Relaxed structures: InGaPAs

One point defect at a time was put into InGaPAs: As vacancy (site 3 of 3); Ga interstitial. The perfect cell has 24 atoms. Its lattice was held, and the atoms relaxed.

InGaPAs (P1), relaxed in PBEsol (VASP):
24
Lattice="0 8.1508 0 2.3556 4.0754 -6.6597 -8.2602 -2.0377 -6.6653" pbc="T T T"
As -6.032 2.038 -10.751
As -6.032 6.113 -10.751
In -3.534 2.035 -9.92
In -3.534 6.111 -9.92
As -7.083 0 -7.622
As -7.083 4.076 -7.622
P -0.134 4.077 -7.536
P -0.134 8.152 -7.536
P -3.374 2.04 -7.421
P -3.374 6.115 -7.421
In -4.642 4.077 -6.703
In 2.25 4.075 -6.684
In -4.642 8.153 -6.703
In 2.25 8.151 -6.684
Ga -1.155 6.114 -6.648
Ga -1.155 10.189 -6.648
P -1.197 2.037 -4.177
P -1.197 6.113 -4.177
As -4.577 -0.002 -4.128
As -4.577 4.073 -4.128
Ga 1.042 2.037 -3.384
Ga 1.042 6.113 -3.384
Ga -2.273 4.074 -3.309
Ga -2.273 8.15 -3.309

A neutral As vacancy (site 3 of 3) in InGaPAs (P1), 24-atom cell, spin-polarized, relaxed in PBEsol (VASP):
23
Lattice="0 8.1508 0 2.3556 4.0754 -6.6597 -8.2602 -2.0377 -6.6653" pbc="T T T"
As -5.978 1.962 -10.767
As -6.011 6.137 -10.745
In -3.499 6.079 -9.866
In -3.513 2.075 -9.794
As -7.129 -0.009 -7.522
P 0.041 4.011 -7.5
P -0.147 8.182 -7.538
P -3.412 6.046 -7.366
P -3.517 2.231 -7.305
In -8.032 5.721 -6.769
Ga -1.212 2.086 -6.651
In -5.091 4.227 -6.675
Ga -1.096 6.066 -6.674
In -4.603 8.185 -6.75
P -1.2 2.032 -4.168
P -1.221 6.096 -4.191
As -4.556 -0.019 -4.142
As -4.638 4.097 -4.093
Ga 1.077 6.079 -3.785
Ga 1.012 2.031 -3.289
Ga -2.298 4.048 -3.317
Ga -2.266 8.156 -3.279
In -0.015 4.33 -0.103

A neutral Ga interstitial in InGaPAs (P1), 24-atom cell, relaxed in PBEsol (VASP):
25
Lattice="0 8.1508 0 2.3556 4.0754 -6.6597 -8.2602 -2.0377 -6.6653" pbc="T T T"
Ga -4.72 4.078 -11.654
As -6.064 1.961 -10.717
As -6.061 6.203 -10.725
In -3.472 6.14 -9.88
In -3.507 10.124 -9.876
As -7.109 -0.002 -7.678
As -7.049 4.079 -7.647
P -0.157 4.08 -7.536
P -0.161 8.162 -7.548
P -3.37 2.039 -7.399
P -3.33 6.093 -7.397
In 2.205 4.011 -6.712
In -4.632 4.078 -6.709
In -4.593 8.129 -6.726
In 2.204 8.218 -6.724
Ga -1.145 10.194 -6.652
Ga -1.107 6.131 -6.624
P -1.304 2.054 -4.216
P -1.181 6.113 -4.182
As -4.483 -0.032 -4.089
As -4.537 4.072 -4.143
Ga 0.871 2.044 -3.435
Ga 1.029 6.12 -3.394
Ga -2.25 4.109 -3.295
Ga -2.173 8.141 -3.276
